Crystal record: Pt3AgO6 (Cmmm)

The starting structure is a calculated one from the Alexandria database (agm006046782).

Method
We optimised the atoms and lattice with plane-wave r2SCAN in VASP, keeping the symmetry. For comparison we relaxed it with the machine-learned potential MACE-MPA-0.

Computing times, on virtual CPUs of a shared Intel Xeon server
Method | k-points | One run
r2SCAN (VASP) | 6×6×10 | not given
r2SCAN (GPAW) | 6×6×10 | 6.9 min on 8 CPUs
OFR2 (VASP) | 6×6×10 | not given
rSCAN (VASP) | 6×6×10 | not given
MACE-MPA-0 | n/a | under 1 s on 1 CPU
One run is the wall time to compute the 10-atom cell from scratch, at fixed geometry with those k-points, plus any analysis of its bands, orbitals and charges, which differs between methods.

The density of states is a broadened average over interpolated bands, and can be 20% or more from the value at the Fermi level itself.

Properties
Formation energy (eV/atom): r2SCAN gives −0.599, MACE-MPA-0 gives −0.590
Volume per atom (Å³): r2SCAN gives 11.77, MACE-MPA-0 gives 12.09
Bulk modulus (GPa): MACE-MPA-0 gives 165
Density of states within 0.4 eV of E_F (states/eV per atom): r2SCAN gives 0.37

It has no band gap in r2SCAN, and the states at the Fermi level are mainly O p, Pt d and Ag d. With 7×7×14 k-points in place of 6×6×10, r2SCAN gives a density of states within 0.4 eV of E_F of 0.34 states/eV per atom.

Stability
At 0 K, MACE-MPA-0 finds no imaginary vibration in a supercell of 20 atoms.

Structure
The crystal is orthorhombic (Cmmm). Its primitive cell in extended XYZ format, in Å:
10
Lattice="3.6269 -5.1762 0 3.6269 5.1762 0 0 0 3.1343" pbc="T T T"
O 3.627 -3.484 1.567
O 3.627 3.484 1.567
O 5.095 -1.346 0
O 2.159 1.346 0
O 5.095 1.346 0
O 2.159 -1.346 0
Ag 0 0 0
Pt 3.627 0 0
Pt 1.813 2.588 1.567
Pt 1.813 -2.588 1.567